Computed properties of Ba2Sr2S3O (I4/mmm)

This crystal was derived from BaO (Fm-3m) by replacing 50% of the Ba by Ca in an ordered pattern, then replacing Ca by Sr, then replacing 75% of the O by S in an ordered pattern.

The DFT code relaxed the cell in HSE06, with the DFT code's soft PAW datasets, plane waves to 420 eV, Gaussian smearing of 0.02 eV. A copy was also relaxed with r2SCAN and the machine-learned potential MACE-MPA-0+D3(BJ).

Computing times, on virtual CPUs of a shared AMD EPYC server
Method | k-points | One run
HSE06 | 5×5×5 | 65 s on 2 CPUs
r2SCAN | 5×5×5 | 24 s on 1 CPU
DSH | 3×3×3 | 68 s on 1 CPU
MACE-MPA-0+D3(BJ) | n/a | under 1 s on 1 CPU
One run is the wall time to compute the 8-atom cell from scratch, at fixed geometry with those k-points, plus any analysis of its bands, orbitals and charges, which differs between methods. One run of DSH leaves out the run for its permittivity.

A machine-learned potential finds that this structure, once disturbed, distorts and gains at least 55 meV per atom.

Property | Method and value
Band gap (eV) | HSE06 gives 3.16, r2SCAN gives 2.51
Volume per atom (Å³) | HSE06 gives 27.90, r2SCAN gives 28.08, MACE-MPA-0+D3(BJ) gives 27.68
Bulk modulus (GPa) | HSE06 gives 51, r2SCAN gives 51, MACE-MPA-0+D3(BJ) gives 45
Harmonic-mean electron mass (m_e) | r2SCAN gives 0.453
Shear modulus (GPa) | HSE06 gives 30, r2SCAN gives 30, MACE-MPA-0+D3(BJ) gives 28
Debye temperature from elasticity (K) | HSE06 gives 294, r2SCAN gives 294, MACE-MPA-0+D3(BJ) gives 281

The hybrid DSH in a DFT program disagrees on the band gap, giving 4.08 eV.

At 0 K, PBEsol in a DFT program finds it unstable, with imaginary vibration at the zone centre (down to 151i cm⁻¹).

The crystal is tetragonal (I4/mmm). Its primitive cell in extended XYZ format, in Å:
8
Lattice="0 6.1446 0 0 0 -6.1446 -5.9128 -3.0723 3.0723" pbc="T T T"
S -2.956 0 0
S -2.956 3.072 -3.072
S 0 0 -3.072
O 0 3.072 0
Sr 0 0 0
Sr 0 3.072 -3.072
Ba -2.591 3.072 0
Ba -3.321 0 -3.072